Relaxed structures: Pd7ZnAs2Te2

In Pd7ZnAs2Te2, one As atom in 4 was replaced by Al, Pb or Bi. All runs used one cell of 24 atoms, in which the atoms and the lattice relaxed.

Pd7ZnAs2Te2 (I4/mmm), relaxed in r2SCAN:
{"group": "I4/mmm", "cell": {"a": 3.933, "c": 29.25}, "sites": [["As", "4e", 0, 0, 0.1159], ["Pd", "2a", 0, 0, 0], ["Pd", "4e", 0, 0, 0.1991], ["Pd", "8g", 0, 0.5, 0.0666], ["Te", "4e", 0, 0, 0.2913], ["Zn", "2b", 0, 0, 0.5]]}

Pd7ZnAs2Te2 (I4/mmm), relaxed in PBEsol:
{"group": "I4/mmm", "cell": {"a": 3.892, "c": 29.151}, "sites": [["As", "4e", 0, 0, 0.1165], ["Pd", "2a", 0, 0, 0], ["Pd", "4e", 0, 0, 0.1992], ["Pd", "8g", 0, 0.5, 0.0666], ["Te", "4e", 0, 0, 0.2909], ["Zn", "2b", 0, 0, 0.5]]}

Al substituting for As in Pd7ZnAs2Te2 (I4/mmm), 1 in 4, relaxed in r2SCAN:
24
Lattice="3.9324 3.9324 0 -3.9341 3.9341 0 1.9671 -1.9671 14.5848" pbc="T T T"
Zn -1.967 1.967 0
Zn 1.966 1.966 0
Pd -0.001 1.983 1.921
Pd -1.951 3.933 1.921
Pd 1.949 3.934 1.921
Pd -0.001 5.884 1.921
As 0 0 3.348
Al -0.001 3.933 3.465
Pd 0 0 5.794
Pd -0.001 3.933 5.878
Te -1.967 1.967 6.043
Te 1.966 1.966 6.063
Te 0 0 8.473
Pd -1.967 1.967 8.749
Te -0.001 3.933 8.673
Pd 1.966 1.966 8.759
As -1.967 1.967 11.189
As 1.966 1.966 11.197
Pd 1.965 -0.003 12.64
Pd -0.003 1.965 12.64
Pd 3.935 1.968 12.64
Pd 1.968 3.935 12.64
Pd -1.967 1.967 14.564
Pd 1.966 1.966 14.581

Al substituting for As in Pd7ZnAs2Te2 (I4/mmm), 1 in 4, relaxed in PBEsol:
24
Lattice="3.8896 3.8896 -0.0001 -3.8911 3.8911 0 1.9454 -1.9457 14.5457" pbc="T T T"
Pd -0.001 1.961 1.916
Pd -1.93 3.89 1.916
Pd 1.928 3.891 1.916
Pd 0 5.819 1.916
As 0 0 3.354
Al -0.001 3.89 3.487
Pd 0 0 5.776
Pd -0.001 3.89 5.903
Te -1.946 1.945 6.037
Te 1.945 1.945 6.06
Te 0 0 8.433
Te -0.001 3.89 8.649
Pd -1.946 1.945 8.719
Pd 1.945 1.945 8.732
As -1.946 1.945 11.139
As 1.945 1.945 11.15
Pd 1.944 -0.003 12.599
Pd -0.003 1.944 12.599
Pd 3.893 1.946 12.599
Pd 1.946 3.893 12.599
Zn 0 0 14.539
Pd -1.946 1.945 14.527
Pd 1.945 1.945 14.536
Zn -0.001 3.89 14.539

Pb substituting for As in Pd7ZnAs2Te2 (I4/mmm), 1 in 4, relaxed in r2SCAN:
24
Lattice="3.9337 3.9337 0 -3.9345 3.9345 0 1.9672 -1.9673 14.8865" pbc="T T T"
Pd -0.001 1.954 1.844
Pd -1.981 3.934 1.844
Pd 1.98 3.935 1.844
Pd 0 5.914 1.844
As 0 0 3.358
Pb 0 3.934 3.711
Pd 0 0 5.86
Te -1.967 1.967 6.273
Te 1.967 1.967 6.29
Pd 0 3.934 6.372
Te 0 0 8.579
Pd -1.967 1.967 8.99
Pd 1.967 1.967 8.996
Te 0 3.934 9.02
As -1.967 1.967 11.425
As 1.967 1.967 11.429
Pd 1.966 -0.001 12.872
Pd -0.001 1.966 12.872
Pd 3.935 1.967 12.872
Pd 1.967 3.935 12.872
Zn 0 0 14.815
Pd -1.967 1.967 14.789
Pd 1.967 1.967 14.822
Zn 0 3.934 14.817

Pb substituting for As in Pd7ZnAs2Te2 (I4/mmm), 1 in 4, relaxed in PBEsol:
24
Lattice="3.891 3.891 0 -3.8923 3.8923 0 1.9462 -1.9462 14.8117" pbc="T T T"
Pd -0.001 1.938 1.843
Pd -1.955 3.891 1.843
Pd 1.953 3.892 1.843
Pd 0 5.846 1.843
As 0 0 3.351
Pb -0.001 3.892 3.727
Pd 0 0 5.815
Te -1.946 1.946 6.239
Te 1.945 1.945 6.256
Pd -0.001 3.892 6.38
Te 0 0 8.51
Pd -1.946 1.946 8.926
Pd 1.946 1.946 8.935
Te -0.001 3.892 9.014
As -1.946 1.946 11.344
As 1.946 1.946 11.35
Pd 1.945 -0.002 12.801
Pd -0.002 1.945 12.801
Pd 3.893 1.946 12.801
Pd 1.946 3.893 12.801
Zn 0 0 14.737
Pd -1.946 1.946 14.722
Pd 1.945 1.945 14.744
Zn -0.001 3.892 14.74

Bi substituting for As in Pd7ZnAs2Te2 (I4/mmm), 1 in 4, relaxed in r2SCAN:
24
Lattice="3.944 3.944 0 -3.9446 3.9446 0 1.9723 -1.9723 14.8479" pbc="T T T"
Pd -0.001 1.947 1.847
Pd -1.997 3.944 1.847
Pd 1.996 3.945 1.847
Pd 0 5.941 1.847
As 0 0 3.366
Bi 0 3.944 3.633
Pd 0 0 5.861
Te -1.972 1.972 6.266
Te 1.972 1.972 6.271
Pd 0 3.944 6.31
Te 0 0 8.581
Te 0 3.944 8.949
Pd -1.972 1.972 8.973
Pd 1.972 1.972 8.972
As -1.972 1.972 11.406
As 1.972 1.972 11.403
Pd 1.971 0.001 12.846
Pd 0.001 1.971 12.846
Pd 3.942 1.973 12.846
Pd 1.973 3.942 12.846
Zn 0 0 14.777
Pd -1.972 1.972 14.758
Pd 1.972 1.972 14.795
Zn 0 3.944 14.777

Bi substituting for As in Pd7ZnAs2Te2 (I4/mmm), 1 in 4, relaxed in PBEsol:
24
Lattice="3.9015 3.9015 0 -3.9021 3.9021 0 1.951 -1.9511 14.7786" pbc="T T T"
Pd -0.001 1.931 1.844
Pd -1.971 3.902 1.844
Pd 1.971 3.902 1.844
Pd 0 5.873 1.844
As 0 0 3.363
Bi 0 3.902 3.648
Pd 0 0 5.823
Te -1.951 1.951 6.235
Te 1.951 1.951 6.241
Pd 0 3.902 6.306
Te 0 0 8.521
Pd -1.951 1.951 8.918
Pd 1.951 1.951 8.918
Te 0 3.902 8.93
As -1.951 1.951 11.332
As 1.951 1.951 11.33
Pd 1.95 0.001 12.781
Pd 0.001 1.95 12.781
Pd 3.901 1.952 12.781
Pd 1.952 3.901 12.781
Zn 0 0 14.707
Pd -1.951 1.951 14.694
Pd 1.951 1.951 14.723
Zn 0 3.902 14.708
